Relaxed structures: Ba2FeO3

In Ba2FeO3, a fraction x of the Fe atoms was replaced by Co. Every composition used one cell of 12 atoms with 2 of these sites, and the atoms and the lattice relaxed.

Ba2FeO3 (Immm), spin-polarized, relaxed in r2SCAN:
{"group": "Immm", "cell": {"a": 3.842, "b": 4.11, "c": 13.301}, "sites": [["Ba", "4i", 0, 0, 0.3539], ["Fe", "2a", 0, 0, 0], ["O", "2d", 0, 0.5, 0], ["O", "4i", 0, 0, 0.1481]]}

Ba2FeO3 (Immm), spin-polarized, relaxed in PBEsol (doubtful):
{"group": "Immm", "cell": {"a": 3.896, "b": 3.952, "c": 12.861}, "sites": [["Ba", "4i", 0, 0, 0.3572], ["Fe", "2a", 0, 0, 0], ["O", "2d", 0, 0.5, 0], ["O", "4i", 0, 0, 0.1453]]}

Ba2FeO3 (Immm), spin-polarized, relaxed in r2SCAN+rVV10:
{"group": "Immm", "cell": {"a": 3.822, "b": 4.085, "c": 13.256}, "sites": [["Ba", "4i", 0, 0, 0.3536], ["Fe", "2a", 0, 0, 0], ["O", "2d", 0, 0.5, 0], ["O", "4i", 0, 0, 0.1483]]}

Ba2FeO3 (Immm), spin-polarized, relaxed in HSE06:
{"group": "Immm", "cell": {"a": 3.816, "b": 4.119, "c": 13.342}, "sites": [["Ba", "4i", 0, 0, 0.3531], ["Fe", "2a", 0, 0, 0], ["O", "2d", 0, 0.5, 0], ["O", "4i", 0, 0, 0.1489]]}

Ba2FeO3 (Immm), spin-polarized, relaxed in HISS:
{"group": "Immm", "cell": {"a": 3.79, "b": 4.113, "c": 13.36}, "sites": [["Ba", "4i", 0, 0, 0.3524], ["Fe", "2a", 0, 0, 0], ["O", "2d", 0, 0.5, 0], ["O", "4i", 0, 0, 0.149]]}

Ba4FeCoO6 (C2/m), spin-polarized, relaxed in PBEsol:
{"group": "C2/m", "cell": {"a": 5.499, "b": 12.894, "c": 5.497, "beta": 90.11}, "sites": [["Ba", "4g", 0, 0.3557, 0], ["Ba", "4h", 0, 0.1433, 0.5], ["Co", "2a", 0, 0, 0], ["Fe", "2d", 0, 0.5, 0.5], ["O", "4g", 0, 0.1475, 0], ["O", "4h", 0, 0.3549, 0.5], ["O", "4i", 0.2473, 0.5, 0.7453]]}

Ba4FeCoO6 (C2/m), spin-polarized, relaxed in r2SCAN+rVV10:
{"group": "C2/m", "cell": {"a": 5.566, "b": 13.048, "c": 5.566, "beta": 92.6}, "sites": [["Ba", "4g", 0, 0.3543, 0], ["Ba", "4h", 0, 0.1441, 0.5], ["Co", "2a", 0, 0, 0], ["Fe", "2d", 0, 0.5, 0.5], ["O", "4g", 0, 0.1447, 0], ["O", "4h", 0, 0.3522, 0.5], ["O", "4i", 0.2498, 0.5, 0.2468]]}

Ba4FeCoO6 (C2/m), spin-polarized, relaxed in HSE06:
{"group": "C2/m", "cell": {"a": 5.582, "b": 13.145, "c": 5.582, "beta": 93.39}, "sites": [["Ba", "4g", 0, 0.3543, 0], ["Ba", "4h", 0, 0.1443, 0.5], ["Co", "2a", 0, 0, 0], ["Fe", "2d", 0, 0.5, 0.5], ["O", "4g", 0, 0.1441, 0], ["O", "4h", 0, 0.3519, 0.5], ["O", "4i", 0.2463, 0, 0.7577]]}

Ba4FeCoO6 (C2/m), spin-polarized, relaxed in HISS:
{"group": "C2/m", "cell": {"a": 5.564, "b": 13.156, "c": 5.563, "beta": 93.74}, "sites": [["Ba", "4g", 0, 0.3535, 0], ["Ba", "4h", 0, 0.1451, 0.5], ["Co", "2a", 0, 0, 0], ["Fe", "2d", 0, 0.5, 0.5], ["O", "4g", 0, 0.144, 0], ["O", "4h", 0, 0.3516, 0.5], ["O", "4i", 0.2457, 0, 0.7585]]}

Ba2CoO3 (Immm), spin-polarized, relaxed in PBEsol:
{"group": "Immm", "cell": {"a": 3.85, "b": 3.891, "c": 12.899}, "sites": [["Ba", "4i", 0, 0, 0.356], ["Co", "2a", 0, 0, 0], ["O", "2b", 0, 0.5, 0.5], ["O", "4i", 0, 0, 0.1469]]}

Ba2CoO3 (Immm), spin-polarized, relaxed in HISS (doubtful):
{"group": "Immm", "cell": {"a": 3.821, "b": 3.997, "c": 13.017}, "sites": [["Ba", "4i", 0, 0, 0.3555], ["Co", "2a", 0, 0, 0], ["O", "2d", 0, 0.5, 0], ["O", "4i", 0, 0, 0.1444]]}
